Relaxed structures from a DFT study of La on Ti's site in Pb2ZrTiO6 (R3m)

They can include metastable forms and reference structures, such as a clean host or a free molecule. Learned potentials proposed many of the starting structures, and made any amorphous part.

A periodic cell (LaO36Pb12Ti5Zr6, charge +1), relaxed in HSE06:
60
Lattice="5.7339 -6.621 -4.7477 -2.867 8.2762 -4.7477 5.7339 6.621 4.7477" pbc="T T T"
O 4.031 2.842 -7.89
O 3.242 0.017 -7.822
La 2.927 1.585 -6.127
O 2.499 3.689 -5.382
O 5.506 -1.677 -5.286
O 5.019 1.09 -5.311
O 4.356 5.77 -5.293
O 7.183 5.879 -5.273
O 1.368 6.137 -5.177
Pb 0.015 3.523 -4.886
Pb 5.874 3.33 -4.824
Zr 8.597 4.91 -3.874
Zr 2.903 4.966 -3.869
Zr 5.73 -0.059 -3.827
O 6.957 8.728 -2.98
O 7.198 -1.142 -2.908
O 4.272 3.851 -2.913
O 1.236 4.266 -2.921
O 3.036 6.764 -2.888
O 3.071 -3.284 -2.79
O 4.106 -0.714 -2.838
O 6.067 1.73 -2.82
O 4.09 9.228 -2.798
O 0.257 1.672 -2.683
O 7.002 4.301 -2.721
O 1.33 8.863 -2.749
Pb 5.708 -3.312 -2.587
Pb 8.615 1.614 -2.524
Pb 5.713 6.528 -2.472
Pb 0.218 6.586 -2.499
Pb 2.792 1.764 -2.39
Ti 2.864 -1.618 -1.489
Ti 5.677 3.211 -1.525
Ti -0.07 3.409 -1.521
Ti 3.031 8.231 -1.485
Ti 8.59 -1.655 -1.427
O 8.355 0.038 -0.62
O 2.533 0.069 -0.623
O 4.411 2.15 -0.64
O 1.792 3.077 -0.594
O 7.052 6.77 -0.563
O 4.385 12.144 -0.604
O 10.177 2.388 -0.477
O 4.962 4.825 -0.478
O 1.907 6.782 -0.477
O 4.467 7.672 -0.533
O 7.121 2.764 -0.424
O 2.599 9.722 -0.401
Pb 5.754 -0.083 -0.065
Pb 8.535 4.81 -0.029
Pb 2.873 4.926 0.158
Zr 2.953 1.636 0.872
Zr 8.577 1.633 0.859
Zr 5.71 6.658 0.948
O 3.128 3.445 1.821
O 7.057 5.432 1.868
O 4.027 5.944 1.871
O 4.31 10.518 1.919
Pb 5.819 3.337 2.236
Pb 5.734 6.605 4.64

A periodic cell (LaO36Pb12Ti5Zr6, net moment 1 μB), relaxed in HSE06:
60
Lattice="5.7339 -6.621 -4.7477 -2.867 8.2762 -4.7477 5.7339 6.621 4.7477" pbc="T T T"
O 4.025 2.811 -8.083
La 3.084 1.775 -6.273
O 7.073 5.569 -5.396
O 4.421 0.212 -5.316
O 4.346 5.596 -5.205
O 1.351 5.665 -5.24
Pb 0.162 3.475 -5.058
Pb 6.072 3.493 -5.053
O 5.88 -2.05 -4.865
Pb 2.969 -1.55 -4.864
O 2.517 3.148 -4.508
Zr 5.835 0.008 -3.902
Zr 8.68 4.974 -3.924
Zr 2.942 5.077 -3.897
O 8.311 6.756 -3.182
O 5.481 1.756 -2.931
O 2.706 6.812 -2.867
O 4.002 9.182 -2.85
O 4.164 -0.909 -2.778
O 6.941 4.152 -2.837
Pb 5.999 -3.083 -2.736
Pb 8.931 1.832 -2.579
O 1.138 4.483 -2.642
Pb 0.315 6.717 -2.649
Pb 5.973 6.783 -2.643
O 1.257 9.095 -2.574
O 7.066 -0.906 -2.539
Pb 3.194 1.984 -2.545
O 4.108 4.092 -2.494
O 6.746 9.056 -2.473
Ti 0.091 3.416 -1.58
Ti 2.954 8.306 -1.556
Ti 2.982 -1.612 -1.52
Ti 8.661 -1.603 -1.546
Ti 5.82 3.394 -1.504
O 1.653 2.403 -0.953
O 4.418 2.273 -0.557
O 7.135 2.355 -0.618
O 4.258 7.405 -0.584
O 10.129 2.26 -0.489
O 7.152 6.998 -0.529
O 1.482 7.235 -0.507
O 4.296 12.27 -0.527
O 2.834 -0.166 -0.391
Pb 0.27 0.086 -0.428
O 8.516 -0.188 -0.318
Pb 5.971 0.15 -0.289
O 5.607 4.746 -0.296
Pb 3.024 5.067 -0.272
O 2.71 9.778 -0.335
Zr 2.995 1.702 0.804
Zr 8.649 1.71 0.813
Zr 5.765 6.651 0.851
O 2.696 3.473 1.757
O 5.612 8.431 1.813
O 8.443 3.378 1.911
O 4.102 5.846 1.981
Pb 6.005 3.456 2.147
O 7.097 5.715 2.063
O 4.191 10.73 2.183

A periodic cell (LaO36Pb12Ti5Zr6, charge -1), relaxed in HSE06:
60
Lattice="5.7339 -6.621 -4.7477 -2.867 8.2762 -4.7477 5.7339 6.621 4.7477" pbc="T T T"
O 4.046 2.764 -8.048
La 3.063 1.768 -6.264
O 7.072 5.561 -5.406
O 4.425 0.264 -5.265
O 4.352 5.617 -5.212
O 1.323 5.76 -5.201
Pb 0.165 3.48 -5.057
Pb 6.077 3.481 -5.006
O 5.814 -2.014 -4.859
Pb 3.029 -1.562 -4.865
O 2.434 3.283 -4.693
Zr 5.872 0.045 -3.88
Zr 2.964 5.048 -3.89
Zr 8.683 4.974 -3.932
O 8.308 6.762 -3.193
O 5.681 1.759 -2.897
O 2.711 6.827 -2.883
O 3.994 9.206 -2.854
O 4.199 -0.898 -2.761
O 6.945 4.193 -2.836
Pb 5.994 -3.072 -2.729
Pb 3.092 1.796 -2.552
Pb 8.937 1.856 -2.563
O 4.13 4.056 -2.553
O 1.173 4.479 -2.617
Pb 0.331 6.691 -2.63
Pb 5.971 6.752 -2.642
O 1.255 9.098 -2.58
O 7.073 -0.929 -2.534
O 6.718 9.04 -2.474
Ti 2.95 8.295 -1.561
Ti 2.98 -1.613 -1.523
Ti 8.661 -1.606 -1.539
Ti 5.792 3.348 -1.54
Ti 0.141 3.393 -1.514
O 1.598 2.465 -0.839
O 4.413 2.245 -0.576
O 7.144 2.387 -0.593
O 7.143 6.971 -0.551
O 4.268 7.417 -0.593
O 2.788 -0.102 -0.46
O 10.127 2.266 -0.485
O 1.496 7.221 -0.541
O 4.274 12.304 -0.544
Pb 0.257 0.065 -0.394
O 8.529 -0.178 -0.322
Pb 5.95 0.145 -0.269
O 5.556 4.731 -0.315
Pb 3.031 5.006 -0.292
O 2.692 9.767 -0.32
Zr 2.981 1.705 0.8
Zr 8.64 1.704 0.814
Zr 5.757 6.634 0.836
O 2.706 3.476 1.754
O 5.657 8.418 1.815
O 8.47 3.381 1.922
O 7.091 5.7 2.037
O 4.118 5.842 1.983
Pb 5.992 3.461 2.129
O 4.176 10.733 2.175

A periodic cell (LaO36Pb12Ti5Zr6, charge +1), relaxed in DD-RSH-CAM:
60
Lattice="5.7339 -6.621 -4.7477 -2.867 8.2762 -4.7477 5.7339 6.621 4.7477" pbc="T T T"
O 4.225 2.541 -7.891
O 1.371 2.845 -7.284
O 1.798 3.636 -6.186
La 3.076 1.663 -6.122
O 4.252 5.643 -5.368
O 6.043 -1.827 -5.288
O 7.05 5.642 -5.298
O 4.529 0.276 -5.214
O 1.387 5.986 -5.118
Pb 5.955 3.529 -4.788
Pb 2.951 -1.65 -4.672
Zr 5.857 0.077 -3.758
Zr 8.663 4.99 -3.842
Zr 2.89 5.114 -3.844
O 1.383 3.98 -3.038
O 4.306 3.996 -2.967
O 8.369 6.745 -3.043
O 7.007 4.172 -2.877
O 1.515 8.967 -2.879
O 4.311 -1.013 -2.808
O 7.296 -0.943 -2.784
O 5.815 1.772 -2.817
O 2.903 6.691 -2.765
O 4.175 9.096 -2.825
Pb 6.005 -3.072 -2.742
Pb 8.817 1.622 -2.394
Pb 2.89 1.752 -2.403
Pb 5.842 6.534 -2.378
Pb 0.228 6.443 -2.317
Ti 2.994 -1.659 -1.473
Ti 8.647 -1.636 -1.457
Ti 0.032 3.267 -1.495
Ti 5.755 3.298 -1.528
Ti 2.891 8.29 -1.421
O 2.818 0.022 -0.661
O 1.509 2.404 -0.715
O 4.313 2.419 -0.653
O 5.592 4.911 -0.577
O 8.607 -0.045 -0.451
O 7.134 2.529 -0.516
O 10.075 2.481 -0.507
O 6.912 7.345 -0.512
O 1.479 7.395 -0.52
O 4.183 7.467 -0.452
O 2.762 9.913 -0.488
O 4.253 12.446 -0.539
Pb 0.323 -0.007 -0.229
Pb 5.731 0.044 0.025
Pb 2.927 4.985 -0.022
Pb 5.604 9.862 0
Zr 8.49 1.725 0.843
Zr 2.994 1.676 0.851
Zr 5.718 6.571 0.908
O 2.848 3.399 1.827
O 8.468 3.435 1.911
O 7.208 5.718 1.902
O 5.585 8.318 1.931
O 4.176 5.718 1.994
O 4.37 10.767 2.013
Pb 5.9 3.405 2.343

A periodic cell (LaO36Pb12Ti5Zr6, charge -1), relaxed in DD-RSH-CAM:
60
Lattice="5.7339 -6.621 -4.7477 -2.867 8.2762 -4.7477 5.7339 6.621 4.7477" pbc="T T T"
O 1.66 2.733 -7.87
O 4.461 2.122 -7.839
La 2.847 1.658 -6.153
O 7.08 5.589 -5.383
O 4.489 0.373 -5.307
O 3.076 3.718 -5.314
O 1.39 5.849 -5.262
O 5.945 -1.809 -5.233
O 4.309 6.031 -5.223
Pb 2.99 -1.724 -4.71
Pb 5.728 3.455 -4.712
Pb 2.91 8.231 -4.73
Zr 8.58 4.934 -3.901
Zr 5.801 0.026 -3.82
Zr 2.815 4.979 -3.809
O 8.307 6.663 -3.098
O 4.296 -0.984 -2.881
O 5.614 1.744 -2.857
O 1.354 3.989 -2.857
O 7.093 3.995 -2.877
O 4.419 4.186 -2.863
O 1.616 9.151 -2.885
O 7.336 -0.867 -2.847
O 2.803 6.776 -2.848
O 4.344 8.945 -2.831
Pb 5.738 -3.163 -2.426
Pb 2.94 1.573 -2.353
Pb 8.698 1.712 -2.403
Pb 0.059 6.596 -2.412
Pb 5.584 6.558 -2.38
Ti 2.875 -1.689 -1.486
Ti 8.58 -1.624 -1.478
Ti 0.052 3.306 -1.461
Ti 5.747 3.308 -1.483
Ti 2.853 8.228 -1.461
O 3.007 0.015 -0.683
O 8.728 0.035 -0.608
O 1.393 2.321 -0.62
O 7.114 2.448 -0.565
O 4.254 2.501 -0.628
O 9.934 2.648 -0.634
O 1.4 7.493 -0.577
O 2.979 9.902 -0.569
O 4.285 12.445 -0.579
O 5.695 4.88 -0.532
O 4.097 7.307 -0.498
O 6.712 7.419 -0.539
Pb 0.027 0.011 -0.059
Pb 2.871 4.94 0.029
Pb 5.599 9.866 0.066
Zr 2.933 1.648 0.858
Zr 8.572 1.67 0.858
Zr 5.722 6.54 0.952
O 2.704 3.334 1.887
O 8.564 3.421 1.887
O 4.227 5.557 1.898
O 7.295 5.789 1.899
O 5.518 8.342 1.878
O 4.404 10.8 1.875
Pb 5.692 3.286 2.35

A periodic cell (LaO36Pb12Ti5Zr6, net moment 1 μB), relaxed in DD-RSH-CAM:
60
Lattice="5.7339 -6.621 -4.7477 -2.867 8.2762 -4.7477 5.7339 6.621 4.7477" pbc="T T T"
O 1.666 2.757 -7.89
O 4.468 2.093 -7.827
La 2.861 1.628 -6.139
O 7.059 5.575 -5.376
O 6.08 -1.787 -5.26
O 3.083 3.701 -5.319
O 4.3 0.084 -5.243
O 1.334 5.822 -5.186
O 4.302 6.062 -5.214
Pb 5.773 3.444 -4.737
Pb 2.886 8.247 -4.738
Pb 3.095 -1.771 -4.574
Zr 8.585 4.934 -3.905
Zr 5.842 -0.01 -3.838
Zr 2.856 4.981 -3.824
O 8.213 6.659 -3.097
O 7.385 -0.819 -2.853
O 5.563 1.695 -2.882
O 7.11 3.948 -2.875
O 1.382 3.974 -2.864
O 4.438 4.181 -2.866
O 1.622 9.18 -2.894
O 4.366 -1.103 -2.845
O 2.735 6.764 -2.823
O 4.336 8.908 -2.805
Pb 5.794 -3.233 -2.454
Pb 0.084 6.526 -2.455
Pb 2.978 1.604 -2.38
Pb 8.675 1.742 -2.414
Pb 5.626 6.557 -2.429
Ti 8.595 -1.621 -1.477
Ti 0.111 3.331 -1.491
Ti 5.748 3.318 -1.483
Ti 2.826 8.225 -1.457
Ti 2.895 -1.699 -1.442
O 3.017 0.02 -0.708
O 8.772 0.058 -0.602
O 1.363 2.31 -0.603
O 7.083 2.41 -0.553
O 4.231 2.516 -0.634
O 9.875 2.855 -0.583
O 5.722 4.898 -0.561
O 6.618 7.534 -0.58
O 1.276 7.557 -0.593
O 2.959 9.903 -0.561
O 4.247 12.502 -0.583
O 4.003 7.289 -0.433
Pb 2.916 4.923 0.001
Pb 5.6 9.887 0.033
Zr 2.919 1.639 0.861
Zr 8.543 1.642 0.871
Zr 5.702 6.577 0.919
O 7.382 5.801 1.741
O 2.689 3.338 1.898
O 8.515 3.4 1.923
O 4.284 5.528 1.914
O 5.493 8.341 1.917
O 4.435 10.85 1.864
Pb 5.675 3.292 2.33
Pb 5.754 6.611 4.683

A periodic cell (LaO36Pb12Ti5Zr6, charge +2, net moment 1 μB), relaxed in DD-RSH-CAM:
60
Lattice="5.7339 -6.621 -4.7477 -2.867 8.2762 -4.7477 5.7339 6.621 4.7477" pbc="T T T"
La 3.036 1.69 -6.166
O 7.104 5.605 -5.363
O 4.445 0.269 -5.219
O 2.561 3.623 -5.224
O 4.303 5.87 -5.246
O 5.937 -1.843 -5.146
O 1.389 6.007 -5.129
Pb 0.123 3.205 -4.807
Pb 2.857 8.182 -4.778
Pb 3.128 -1.742 -4.747
Pb 5.776 3.622 -4.711
Zr 5.84 0.074 -3.799
Zr 2.839 4.993 -3.82
O 7.371 7.417 -3.286
O -1.319 8.724 -3.217
O 7.271 8.806 -3.231
O 7.096 4.133 -2.902
O 4.413 4.192 -2.854
O 1.695 9.172 -2.858
O 4.376 -1.064 -2.817
O 7.285 -0.993 -2.825
O 5.654 1.769 -2.785
O 1.3 4.12 -2.78
O 2.798 6.769 -2.793
O 4.481 8.812 -2.795
O -1.425 4.358 -2.699
Pb 5.863 -3.019 -2.492
Pb 0.109 6.355 -2.454
Pb 3.061 1.666 -2.377
Pb 8.83 1.694 -2.447
Pb 5.406 6.69 -2.256
Ti 2.94 -1.7 -1.488
Ti 8.615 -1.577 -1.468
Ti 5.787 3.342 -1.487
Ti 2.771 8.222 -1.457
Ti 0.08 3.308 -1.435
O 8.597 0.048 -0.678
O 3.008 0.078 -0.739
O 1.438 2.335 -0.625
O 4.289 2.564 -0.601
O 6.738 7.579 -0.558
O 7.104 2.504 -0.471
O 9.996 2.551 -0.542
O 5.709 4.963 -0.547
O 4.1 7.301 -0.487
O 1.416 7.498 -0.511
O 2.981 9.897 -0.494
O 4.265 12.604 -0.451
Pb 0.364 0.092 -0.439
Pb 2.893 4.914 0.001
Zr 2.932 11.436 0.701
Zr 8.507 1.702 0.804
Zr 2.988 1.625 0.864
Zr 5.778 6.574 0.915
O 2.828 3.321 1.872
O 4.259 5.6 1.925
O 7.286 5.755 1.909
O 5.526 8.37 1.903
O 8.646 3.303 2.024
Pb 5.591 3.431 2.224
